Relaxed structures: MgTe

In MgTe, one Mg atom in 18 was replaced by Cr, Se or Ru. All runs used one cell of 36 atoms, in which the atoms and the lattice relaxed.

MgTe (P63mc), relaxed in SG4 (VASP):
{"group": "P6_3mc", "cell": {"a": 4.559, "c": 7.387}, "sites": [["Mg", "2b", "1/3", "2/3", 0.0038], ["Te", "2b", "1/3", "2/3", 0.6262]]}

Cr substituting for Mg in MgTe (P63mc), 1 in 18, spin-polarized, relaxed in HSE06 (our DFT code):
{"group": "R3m", "cell": {"a": 13.763, "c": 22.175}, "sites": [["Cr", "3a", 0, 0, 0.8927], ["Mg", "3a", 0, 0, 0.222], ["Mg", "3a", 0, 0, 0.5574], ["Mg", "9b", 0.2216, 0.1108, 0.3897], ["Mg", "9b", 0.2221, 0.4442, 0.7215], ["Mg", "9b", 0.2221, 0.4443, 0.3927], ["Mg", "18c", 0.0001, 0.3349, 0.8903], ["Te", "3a", 0, 0, 0.0955], ["Te", "3a", 0, 0, 0.4313], ["Te", "3a", 0, 0, 0.77], ["Te", "9b", 0.2212, 0.1106, 0.5994], ["Te", "9b", 0.2214, 0.1107, 0.2636], ["Te", "9b", 0.2215, 0.443, 0.5949], ["Te", "18c", 0.0006, 0.3325, 0.0973]]}

Cr substituting for Mg in MgTe (P63mc), 1 in 18, spin-polarized, relaxed in PBEsol (our DFT code):
{"group": "R3m", "cell": {"a": 13.654, "c": 22.189}, "sites": [["Cr", "3a", 0, 0, 0.8896], ["Mg", "3a", 0, 0, 0.2236], ["Mg", "3a", 0, 0, 0.5569], ["Mg", "9b", 0.2213, 0.1106, 0.0557], ["Mg", "9b", 0.2213, 0.1106, 0.7241], ["Mg", "9b", 0.2222, 0.4444, 0.0569], ["Mg", "18c", 0, 0.3323, 0.89], ["Te", "3a", 0, 0, 0.0981], ["Te", "3a", 0, 0, 0.4313], ["Te", "3a", 0, 0, 0.7681], ["Te", "9b", 0.2152, 0.1076, 0.9295], ["Te", "9b", 0.2221, 0.4443, 0.9313], ["Te", "9b", 0.2222, 0.4443, 0.2648], ["Te", "18c", 0.0006, 0.3336, 0.7643]]}

Cr substituting for Mg in MgTe (P63mc), 1 in 18, spin-polarized, relaxed in r2SCAN (our DFT code):
{"group": "R3m", "cell": {"a": 13.76, "c": 22.187}, "sites": [["Cr", "3a", 0, 0, 0.8929], ["Mg", "3a", 0, 0, 0.222], ["Mg", "3a", 0, 0, 0.5575], ["Mg", "9b", 0.2215, 0.1108, 0.3897], ["Mg", "9b", 0.2221, 0.4441, 0.3928], ["Mg", "9b", 0.2221, 0.1111, 0.0545], ["Mg", "18c", 0.0001, 0.3347, 0.8903], ["Te", "3a", 0, 0, 0.0956], ["Te", "3a", 0, 0, 0.4314], ["Te", "3a", 0, 0, 0.7706], ["Te", "9b", 0.2212, 0.1106, 0.5996], ["Te", "9b", 0.2214, 0.1107, 0.2637], ["Te", "9b", 0.2221, 0.4442, 0.5945], ["Te", "18c", 0.0006, 0.3323, 0.0973]]}

Se substituting for Mg in MgTe (P63mc), 1 in 18, relaxed in HSE06 (our DFT code):
{"group": "R3m", "cell": {"a": 13.684, "c": 22.702}, "sites": [["Mg", "3a", 0, 0, 0.2239], ["Mg", "3a", 0, 0, 0.5541], ["Mg", "9b", 0.2138, 0.1069, 0.7186], ["Mg", "9b", 0.2214, 0.4429, 0.727], ["Mg", "9b", 0.2219, 0.4438, 0.0558], ["Mg", "18c", 0.0029, 0.3358, 0.8859], ["Se", "3a", 0, 0, 0.9281], ["Te", "3a", 0, 0, 0.1007], ["Te", "3a", 0, 0, 0.4297], ["Te", "3a", 0, 0, 0.761], ["Te", "9b", 0.2174, 0.4348, 0.6024], ["Te", "9b", 0.2215, 0.443, 0.261], ["Te", "9b", 0.2217, 0.4434, 0.9313], ["Te", "18c", 0.0035, 0.3339, 0.4298]]}

Se substituting for Mg in MgTe (P63mc), 1 in 18, relaxed in PBEsol (our DFT code):
{"group": "R3m", "cell": {"a": 13.616, "c": 22.616}, "sites": [["Mg", "3a", 0, 0, 0.2242], ["Mg", "3a", 0, 0, 0.5531], ["Mg", "9b", 0.2113, 0.1056, 0.7186], ["Mg", "9b", 0.2216, 0.4431, 0.7271], ["Mg", "9b", 0.2217, 0.4434, 0.0556], ["Mg", "18c", 0.0028, 0.3357, 0.8855], ["Se", "3a", 0, 0, 0.9291], ["Te", "3a", 0, 0, 0.101], ["Te", "3a", 0, 0, 0.429], ["Te", "3a", 0, 0, 0.7657], ["Te", "9b", 0.2169, 0.4339, 0.6026], ["Te", "9b", 0.2215, 0.4431, 0.9312], ["Te", "9b", 0.2218, 0.4436, 0.2611], ["Te", "18c", 0.0044, 0.3342, 0.4295]]}

Se substituting for Mg in MgTe (P63mc), 1 in 18, relaxed in r2SCAN (our DFT code):
{"group": "R3m", "cell": {"a": 13.685, "c": 22.731}, "sites": [["Mg", "3a", 0, 0, 0.224], ["Mg", "3a", 0, 0, 0.554], ["Mg", "9b", 0.2138, 0.1069, 0.7188], ["Mg", "9b", 0.2216, 0.4431, 0.7267], ["Mg", "9b", 0.2219, 0.4438, 0.0557], ["Mg", "18c", 0.003, 0.3361, 0.8858], ["Se", "3a", 0, 0, 0.9281], ["Te", "3a", 0, 0, 0.1009], ["Te", "3a", 0, 0, 0.4297], ["Te", "3a", 0, 0, 0.7614], ["Te", "9b", 0.2167, 0.4335, 0.6023], ["Te", "9b", 0.2215, 0.443, 0.2612], ["Te", "9b", 0.2217, 0.4434, 0.9313], ["Te", "18c", 0.0033, 0.3339, 0.4298]]}

Se substituting for Mg in MgTe (P63mc), 1 in 18, relaxed in SG4 (VASP):
{"group": "R3m", "cell": {"a": 13.597, "c": 22.572}, "sites": [["Mg", "3a", 0, 0, 0.2246], ["Mg", "3a", 0, 0, 0.5525], ["Mg", "9b", 0.2101, 0.1051, 0.7182], ["Mg", "9b", 0.2215, 0.443, 0.0556], ["Mg", "9b", 0.2216, 0.4431, 0.7275], ["Mg", "18c", 0.0026, 0.3354, 0.8854], ["Se", "3a", 0, 0, 0.9299], ["Te", "3a", 0, 0, 0.1014], ["Te", "3a", 0, 0, 0.4285], ["Te", "3a", 0, 0, 0.767], ["Te", "9b", 0.217, 0.4339, 0.6029], ["Te", "9b", 0.2214, 0.4428, 0.9312], ["Te", "9b", 0.2219, 0.4437, 0.2607], ["Te", "18c", 0.005, 0.3345, 0.4293]]}

Ru substituting for Mg in MgTe (P63mc), 1 in 18, spin-polarized, relaxed in HSE06 (our DFT code):
{"group": "R3m", "cell": {"a": 13.757, "c": 22.045}, "sites": [["Mg", "3a", 0, 0, 0.2211], ["Mg", "3a", 0, 0, 0.558], ["Mg", "9b", 0.2211, 0.1105, 0.3893], ["Mg", "9b", 0.2215, 0.1108, 0.0528], ["Mg", "9b", 0.2218, 0.1109, 0.7289], ["Mg", "18c", 0.0001, 0.3353, 0.8902], ["Ru", "3a", 0, 0, 0.8959], ["Te", "3a", 0, 0, 0.0941], ["Te", "3a", 0, 0, 0.4315], ["Te", "3a", 0, 0, 0.7772], ["Te", "9b", 0.2197, 0.1098, 0.9251], ["Te", "9b", 0.2205, 0.1102, 0.6011], ["Te", "9b", 0.221, 0.1105, 0.263], ["Te", "18c", 0.001, 0.3315, 0.0967]]}

Ru substituting for Mg in MgTe (P63mc), 1 in 18, spin-polarized, relaxed in PBEsol (our DFT code):
{"group": "R3m", "cell": {"a": 13.633, "c": 22.153}, "sites": [["Mg", "3a", 0, 0, 0.2238], ["Mg", "3a", 0, 0, 0.557], ["Mg", "9b", 0.22, 0.11, 0.0547], ["Mg", "9b", 0.2207, 0.1104, 0.7251], ["Mg", "9b", 0.2222, 0.4444, 0.0569], ["Mg", "18c", 0.0002, 0.3318, 0.8899], ["Ru", "3a", 0, 0, 0.8899], ["Te", "3a", 0, 0, 0.0984], ["Te", "3a", 0, 0, 0.4315], ["Te", "3a", 0, 0, 0.7721], ["Te", "9b", 0.2091, 0.1046, 0.9277], ["Te", "9b", 0.2221, 0.1111, 0.5987], ["Te", "9b", 0.2222, 0.4443, 0.9314], ["Te", "18c", 0.0013, 0.3341, 0.764]]}

Ru substituting for Mg in MgTe (P63mc), 1 in 18, spin-polarized, relaxed in r2SCAN (our DFT code):
{"group": "R3m", "cell": {"a": 13.75, "c": 22.094}, "sites": [["Mg", "3a", 0, 0, 0.2214], ["Mg", "3a", 0, 0, 0.5579], ["Mg", "9b", 0.2212, 0.1106, 0.3894], ["Mg", "9b", 0.2212, 0.1106, 0.0529], ["Mg", "9b", 0.2221, 0.111, 0.7284], ["Mg", "18c", 0.0001, 0.3349, 0.8902], ["Ru", "3a", 0, 0, 0.8948], ["Te", "3a", 0, 0, 0.0947], ["Te", "3a", 0, 0, 0.4316], ["Te", "3a", 0, 0, 0.7765], ["Te", "9b", 0.2183, 0.1092, 0.9254], ["Te", "9b", 0.2206, 0.1103, 0.6009], ["Te", "9b", 0.2211, 0.1106, 0.2633], ["Te", "18c", 0.0008, 0.3315, 0.0968]]}

Ru substituting for Mg in MgTe (P63mc), 1 in 18, spin-polarized, relaxed in r2SCAN+D3(BJ) (our DFT code):
{"group": "R3m", "cell": {"a": 13.667, "c": 21.954}, "sites": [["Mg", "3a", 0, 0, 0.221], ["Mg", "3a", 0, 0, 0.558], ["Mg", "9b", 0.2211, 0.1105, 0.3893], ["Mg", "9b", 0.2214, 0.1107, 0.0528], ["Mg", "9b", 0.2218, 0.1109, 0.7287], ["Mg", "18c", 0.0001, 0.3352, 0.8902], ["Ru", "3a", 0, 0, 0.8954], ["Te", "3a", 0, 0, 0.0943], ["Te", "3a", 0, 0, 0.4317], ["Te", "3a", 0, 0, 0.7768], ["Te", "9b", 0.219, 0.1095, 0.9253], ["Te", "9b", 0.2205, 0.1102, 0.6011], ["Te", "9b", 0.221, 0.1105, 0.2631], ["Te", "18c", 0.0009, 0.3314, 0.0968]]}
